Hexagonal Fe3Zn from first principles

Fe3Zn was built from Co3Zn (P-6m2) by replacing Co by Fe.

Method
r2SCAN: meta-GGA DFT (our DFT code), gave the structure
HSE12: hybrid DFT (our DFT code), relaxed for itself
PBEsol: plane-wave DFT (our DFT code), relaxed for itself
MACE-MPA-0: machine-learned potential, relaxed for itself

Computing times, on virtual CPUs of a shared Intel Xeon server
Method | k-points | One run
r2SCAN (our DFT code) | 18×18×5 | 2 min on 1 CPU
PBEsol (our DFT code) | 18×18×5 | 2 min on 1 CPU
MVS (VASP) | 18×18×5 | not given
r2SCAN+rVV10 (our DFT code) | 18×18×5 | 2.9 min on 1 CPU
HSE12 (our DFT code) | 15×15×4 | 2.7 min on 4 CPUs
MACE-MPA-0 | n/a | under 1 s on 1 CPU
One run is the wall time to compute the 4-atom cell from scratch, at fixed geometry with those k-points, plus any analysis of its bands, orbitals and charges, which differs between methods.

The properties listed below are for a state with no moment on Fe. The Fermi velocity is from interpolated bands, which at times puts it 10 to 20% too low. HSE12 tends to make a metal's bands too wide and its moments too large, so a GGA is often nearer to measurement. HSE12 is a refit of the screened hybrid HSE06, with more exact exchange. The density of states is a broadened average over interpolated bands, and can be 20% or more from the value at the Fermi level itself.

Properties
Property | r2SCAN | HSE12 | PBEsol | MACE-MPA-0
Formation energy (eV/atom) | 0.551 | n/a | 0.038 | 0.104
Volume per atom (Å³) | 10.65 | 11.06 | 10.58 | 12.06
Bulk modulus (GPa) | n/a | n/a | 246 | n/a
Density of states at E_F (states/eV per atom) | 0.74 | 0.47 | 0.79 | n/a
Shear modulus (GPa) | n/a | n/a | 140 | n/a
Debye temperature from elasticity (K) | n/a | n/a | 590 | n/a
Highest phonon at Γ (cm⁻¹) | 367 | n/a | 368 | 187
Mean Fermi velocity (10⁵ m/s) | 2.9 | 4.2 | 2.8 | n/a

It has no band gap in r2SCAN, and the states at the Fermi level are mainly Fe d. It has none in HSE12 either.

Stability
At 0 K, r2SCAN finds no imaginary vibration at the zone centre, though MACE-MPA-0 finds it unstable against strain. In r2SCAN it is unstable against its elements.

Structure
data_Fe3Zn
_symmetry_space_group_name_H-M 'P-6m2'
_symmetry_Int_Tables_number 187
_cell_length_a 2.48
_cell_length_b 2.48
_cell_length_c 7.999
_cell_angle_alpha 90
_cell_angle_beta 90
_cell_angle_gamma 120
loop_
_atom_site_label
_atom_site_fract_x
_atom_site_fract_y
_atom_site_fract_z
Fe1 0.6667 0.3333 0
Fe2 0 0 0.2312
Zn1 0.6667 0.3333 0.5